Relaxed structures: ErNiSb

In ErNiSb, a fraction x of the Er atoms was replaced by Y. Every composition used one cell of 12 atoms with 4 of these sites, and the atoms and the lattice relaxed.

YErNi2Sb2 (P-4m2), spin-polarized, relaxed in PBEsol (VASP):
{"group": "P-4m2", "cell": {"a": 4.431, "c": 6.267}, "sites": [["Er", "1b", 0.5, 0.5, 0], ["Ni", "2g", 0, 0.5, 0.2496], ["Sb", "1a", 0, 0, 0], ["Sb", "1c", 0.5, 0.5, 0.5], ["Y", "1d", 0, 0, 0.5]]}
